Computed properties of Sn2GeSi3N8 (R3m)

The starting structure is that of Si3N4 (Fd-3m), with 1/3 of the Si replaced by Sn and 1/6 of the Si replaced by Ge in one ordered arrangement.

How was it computed?
Structure relaxed by PBEsol in the program VASP. Also run on that structure: the hybrid HSE06@PBE (GPAW). Relaxed separately: the machine-learned potential PET-MAD-S 1.6.

Computing times, on virtual CPUs of a shared Intel Xeon server
Method | k-points | One run
PBEsol (VASP) | 5×5×5 | not given
GLLB-SC (GPAW) | 5×5×5 | 2.4 min on 2 CPUs
HSE06@PBE (GPAW) | 3×3×3 | 2.5 min on 4 CPUs
PET-MAD-S 1.6 | n/a | under 1 s on 1 CPU
One run is the wall time to compute the 14-atom cell from scratch, at fixed geometry with those k-points, plus any analysis of its bands, orbitals and charges, which differs between methods.

Where are the atoms?
data_Sn2GeSi3N8
_symmetry_space_group_name_H-M 'R3m'
_symmetry_Int_Tables_number 160
_cell_length_a 5.808
_cell_length_b 5.808
_cell_length_c 14.603
_cell_angle_alpha 90
_cell_angle_beta 90
_cell_angle_gamma 120
loop_
_atom_site_label
_atom_site_fract_x
_atom_site_fract_y
_atom_site_fract_z
N1 0.3011 0.1505 0.2763
N2 0.0182 0.5091 0.1372
N3 0 0 0.6149
N4 0 0 0.1395
Si1 0.1649 0.3297 0.2086
Ge1 0 0 0.7557
Sn1 0 0 0.3752
Sn2 0 0 0.998

What is known of its stability?
At 0 K, PBEsol finds no imaginary vibration at the zone centre.

What does the calculation predict?
Property | PBEsol | HSE06@PBE | PET-MAD-S 1.6
Band gap (eV) | 1.45 | 2.75 | n/a
Formation energy (eV/atom) | −0.500 | n/a | −0.440
Volume per atom (Å³) | 10.16 | n/a | 10.10
Mean static permittivity | 15.2 | n/a | n/a
Bulk modulus (GPa) | 232 | n/a | 237

In PBEsol the gap is indirect; the valence edge is mainly N p; the conduction edge is mainly N s and Ge s.